Relaxed structures: Si5Ge2CSn2

Hydrostatic pressure was applied to Si5Ge2CSn2. The atoms and the lattice relaxed at each pressure.

Si5Ge2CSn2 (Imm2), at 1.5 GPa, relaxed in PBEsol:
{"group": "Imm2", "cell": {"a": 3.829, "b": 3.85, "c": 27.711}, "sites": [["C", "2b", 0, 0.5, 0.5452], ["Ge", "2a", 0, 0, 0.1975], ["Ge", "2b", 0, 0.5, 0.7508], ["Si", "2a", 0, 0, 0.0157], ["Si", "2a", 0, 0, 0.3973], ["Si", "2a", 0, 0, 0.8008], ["Si", "2b", 0, 0.5, 0.1484], ["Si", "2b", 0, 0.5, 0.3496], ["Sn", "2a", 0, 0, 0.5887], ["Sn", "2b", 0, 0.5, 0.9561]]}

Si5Ge2CSn2 (Imm2), at 3 GPa, relaxed in PBEsol:
{"group": "Imm2", "cell": {"a": 3.807, "b": 3.83, "c": 27.569}, "sites": [["C", "2b", 0, 0.5, 0.5451], ["Ge", "2a", 0, 0, 0.1974], ["Ge", "2b", 0, 0.5, 0.7508], ["Si", "2a", 0, 0, 0.0159], ["Si", "2a", 0, 0, 0.3973], ["Si", "2a", 0, 0, 0.8008], ["Si", "2b", 0, 0.5, 0.1484], ["Si", "2b", 0, 0.5, 0.3496], ["Sn", "2a", 0, 0, 0.5886], ["Sn", "2b", 0, 0.5, 0.9562]]}

Si5Ge2CSn2 (Imm2), at 6 GPa, relaxed in PBEsol:
{"group": "Imm2", "cell": {"a": 3.768, "b": 3.792, "c": 27.318}, "sites": [["C", "2b", 0, 0.5, 0.545], ["Ge", "2a", 0, 0, 0.1974], ["Ge", "2b", 0, 0.5, 0.7507], ["Si", "2a", 0, 0, 0.0162], ["Si", "2a", 0, 0, 0.3973], ["Si", "2a", 0, 0, 0.8007], ["Si", "2b", 0, 0.5, 0.1484], ["Si", "2b", 0, 0.5, 0.3496], ["Sn", "2a", 0, 0, 0.5884], ["Sn", "2b", 0, 0.5, 0.9563]]}
